Relaxed structures: CdZn4O5

One point defect at a time was put into CdZn4O5: O vacancy (site 3 of 5); O vacancy (site 4 of 5). The perfect cell has 30 atoms. Its lattice was held, and the atoms relaxed.

CdZn4O5 (Cm), relaxed in PBE (VASP):
{"group": "Cm", "cell": {"a": 11.096, "b": 3.329, "c": 8.209, "beta": 119.48}, "sites": [["Cd", "2a", 0.1973, 0, 0.7965], ["O", "2a", 0.106, 0.5, 0.1465], ["O", "2a", 0.1921, 0, 0.5231], ["O", "2a", 0.319, 0.5, 0.9809], ["O", "2a", 0.4043, 0, 0.3583], ["O", "2a", 0.4805, 0.5, 0.7452], ["Zn", "2a", 0.0065, 0, 0.006], ["Zn", "2a", 0.0946, 0.5, 0.3842], ["Zn", "2a", 0.3069, 0.5, 0.2143], ["Zn", "2a", 0.3927, 0, 0.5951]]}

A neutral O vacancy (site 3 of 5) in CdZn4O5 (Cm), 30-atom cell, relaxed in PBE (VASP):
29
Lattice="5.5481 -4.994 -0.002 5.5481 4.994 -0.002 -4.0376 0 7.1477" pbc="T T T"
Zn 5.513 -1.671 0.002
Zn 11.057 0 0.008
Zn 5.513 1.671 0.002
O 7.504 -1.719 0.191
O 7.504 1.719 0.191
Cd 2.431 -1.387 1.252
Cd 2.431 1.387 1.252
Cd 8.074 0 1.469
O 4.653 -1.661 1.818
O -0.815 0 1.849
O 4.653 1.661 1.818
Zn 5.097 -3.293 2.894
Zn 5.062 0 2.889
Zn 5.097 3.293 2.894
O 1.505 -1.672 3.354
O 7.014 0 3.412
O 1.505 1.672 3.354
Zn 2.022 0 4.343
Zn 2.021 -3.315 4.363
Zn 2.021 3.315 4.363
O 4.038 -3.346 4.646
O 4.028 0 4.63
O 4.038 3.346 4.646
Zn -0.956 0 5.622
Zn 4.543 -1.654 5.66
Zn 4.543 1.654 5.66
O 0.982 -3.353 6.122
O 0.973 0 6.108
O 0.982 3.353 6.122

A neutral O vacancy (site 4 of 5) in CdZn4O5 (Cm), 30-atom cell, relaxed in PBE (VASP):
29
Lattice="5.5481 -4.994 -0.002 5.5481 4.994 -0.002 -4.0376 0 7.1477" pbc="T T T"
O 7.478 -1.641 0.088
O 1.928 0 0.119
O 7.478 1.641 0.088
Cd 2.556 -1.681 1.414
Cd 2.556 1.681 1.414
Cd 8.043 0 1.475
O -0.834 0 1.833
O 4.75 -1.635 1.86
O 4.75 1.635 1.86
Zn 5.129 -3.331 2.903
Zn 5.129 3.331 2.903
Zn 5.011 0 3.067
O 1.537 -1.641 3.401
O 7 0 3.437
O 1.537 1.641 3.401
Zn 2.013 -3.318 4.413
Zn 2.144 0 4.401
Zn 2.013 3.318 4.413
O 4.026 -3.299 4.591
O 4.026 3.299 4.591
Zn 4.483 -1.547 5.537
Zn 4.483 1.547 5.537
Zn -1.014 0 5.599
O 0.887 -3.332 6.097
O 0.955 0 6.064
O 0.887 3.332 6.097
Zn 1.444 -1.657 7.111
Zn 6.994 0 7.108
Zn 1.444 1.657 7.111
